Nd2FeNi2Ge5 (Ibam)

The starting structure is that of Dy2Ni3Si5 (Ibam), with Dy replaced by Nd, the Ni on one of its sites replaced by Fe, and Si replaced by Ge.

VASP relaxed the atoms and the lattice in PBE, with PBE PAW potentials (Fe_pv, Ni_pv, Ge_d, Nd_3), a 520 eV cutoff, Gaussian smearing of 0.1 eV and 5×5×5 k-points along the computed cell's own vectors. The spins are collinear and spin–orbit coupling is left out, so no moment has an orbital part. An atom's moment is the part within a sphere round it, so the atoms' moments needn't add up to the cell's. In a test, such moments on V to Ni lay typically 0.2 to 0.4 μB from measured ordered moments. In a test, a search of spin orders like the one below ended with antiparallel spins for three in four known antiferromagnets, and with parallel ones for seven in eight ferromagnets.

Computing times, on virtual CPUs of a shared Intel Xeon server
Method | k-points | Work | Runs | Total CPU time
PBE (VASP) | 5×5×5 | 1 cell of 20 atoms, relaxed | 7 | 16 h
A total includes any relaxation, mostly from another method's geometry, and further runs for band edges, spin states, other properties or references, whose cells and meshes can differ.

The 4f electrons of Nd are frozen in the core, as in Nd³⁺, so no computed moment includes theirs. By Hund's rules the free ion has 3.27 μB, from spin and orbit together, and a crystal's field can lower that. The PBE formation energy is against the pure elements, each relaxed by the same method, and has no fitted corrections. In a test on known compounds, such values lay typically 0.05 eV per atom from measured enthalpies, and over 0.18 in one case of ten. It doesn't show whether the crystal is stable against other compounds.

The crystal is orthorhombic (Ibam). Its 20-atom cell in extended XYZ format, in Å:
20
Lattice="-4.9338 5.9279 2.9679 4.9338 -5.9279 2.9679 4.9338 5.9279 -2.9679" pbc="T T T"
Fe 4.934 0 1.484
Fe 0 5.928 1.484
Ni 3.859 4.314 2.968
Ni 6.009 4.314 0
Ni -1.075 1.613 2.968
Ni 1.075 1.613 0
Ge 0 0 4.452
Ge 0 0 1.484
Ge 4.934 2.755 1.484
Ge 4.934 -2.755 1.484
Ge 0 3.173 1.484
Ge 0 8.683 1.484
Ge 3.403 -1.154 2.968
Ge 1.53 4.774 2.968
Ge 3.403 1.154 0
Ge 1.53 7.081 0
Nd 7.522 1.578 0
Nd -2.588 4.35 2.968
Nd 2.588 4.35 0
Nd 2.346 1.578 2.968

Spin moments in μB, without the 4f electrons of Nd, in the same order of atoms:
PBE: 1.30 −1.30 0.00 0.00 0.00 0.00 0.02 −0.02 −0.01 −0.01 0.01 0.01 0.00 0.00 0.00 0.00 0.00 0.00 0.00 0.00

Net spin moment of the 20-atom cell, without the 4f electrons of Nd: PBE gives 0.00 μB
Formation energy: PBE gives −0.602 eV/atom
Volume: PBE gives 17.36 Å³ per atom

In PBE the state given has antiparallel spins that cancel, and no gap or one of under 0.1 eV. Its spins started with sizes of 3 μB on Fe. The crystal was first relaxed from a start with parallel spins, and one other pattern of signs was then tried at that geometry. That lay 12 meV per atom of Fe below the first state, so it was relaxed in its turn and is the one given. The first had parallel spins, with a net moment of 2.51 μB for this cell. An order that wasn't tried may lie lower. The relaxation kept the symmetry of the atoms and their starting spins. Any distortions of under 0.02 Å were then averaged out.